TaNb2Mo3 (Amm2)

TaNb2Mo3 was built from TiNb2Mo3 (Amm2; itself made from Nb by substitution) by replacing Ti by Ta.

Method
Structure relaxed by r2SCAN in our DFT code. Relaxed separately: the hybrid HSE06 (our DFT code).

Computing times, on virtual CPUs of a shared AMD EPYC server
Method | k-points | One run
r2SCAN (our DFT code) | 12×9×9 | 2.6 min on 1 CPU
MS1 (VASP) | 12×9×9 | not given
r2SCAN+SOC (our DFT code) | 12×9×9 | 2.4 min on 4 CPUs
HSE06 (our DFT code) | 10×7×7 | 99 s on 6 CPUs
HSE12s (our DFT code) | 10×7×7 | 1.9 min on 6 CPUs
One run is the wall time to compute the 6-atom cell from scratch, at fixed geometry with those k-points, plus any analysis of its bands, orbitals and charges, which differs between methods.

The plasma energy is the unscreened one, from the bands' slopes on the Fermi surface, which was sampled on a fine grid of its own, and not on the k-mesh. It is not the plasmon's energy, which is shifted by transitions between bands. Among metals that have been measured, Drude fits to optical data mostly come within 10% of such values for simple and noble metals. They are up to about 40% lower for transition metals and their compounds, and lower still for strongly correlated ones. The mean over directions is a root mean square. Spin-orbit coupling can matter with Ta: in tests on metals with 5d elements, it lowered the plasma energy by 5% typically and 17% at most. The resistivity is only the part that phonons cause in a perfect, ordered crystal, by the Boltzmann equation with harmonic phonons and no thermal expansion. In tests, half of 74 compounds measured 1.1 to 2 times r2SCAN's value, or 1.2 to 2.1 times PBEsol's, in part from their defects. A quarter measured more, carbides often several times as much, and a few about a third less than was computed. Spin-orbit coupling is left out, and can matter with Ta: in tests with Ta, W, Re, Ir and Pt, leaving it out put the resistivity 4 to 36% low. The mean over directions is the inverse of the mean conductivity, and is near a polycrystal's value. HSE06 tends to make a metal's bands too wide and its moments too large, so a GGA is often nearer to measurement.

Properties
Formation energy (eV/atom): r2SCAN gives −0.089, HSE06 gives −0.094
Volume per atom (Å³): r2SCAN gives 16.70, HSE06 gives 16.52
Resistivity from phonons at 300 K (mean over directions), in μΩ cm: r2SCAN gives 6.8
Drude plasma energy (mean over directions), in eV: r2SCAN gives 7.38

It has no band gap in r2SCAN, and the states at the Fermi level are mainly Mo d and Nb d. It has none in HSE06 or HSE12s either.

Stability
At 0 K, r2SCAN finds no imaginary vibration in a supercell of 216 atoms.

Structure
The crystal is orthorhombic (Amm2). Its primitive cell in extended XYZ format, in Å:
6
Lattice="3.2102 0 0 0 2.2993 6.7855 0 -2.2993 6.7855" pbc="T T T"
Ta 1.605 0 2.312
Nb 0 0 13.514
Nb 0 0 9.058
Mo 1.605 0 6.744
Mo 0 0 4.57
Mo 1.605 0 11.3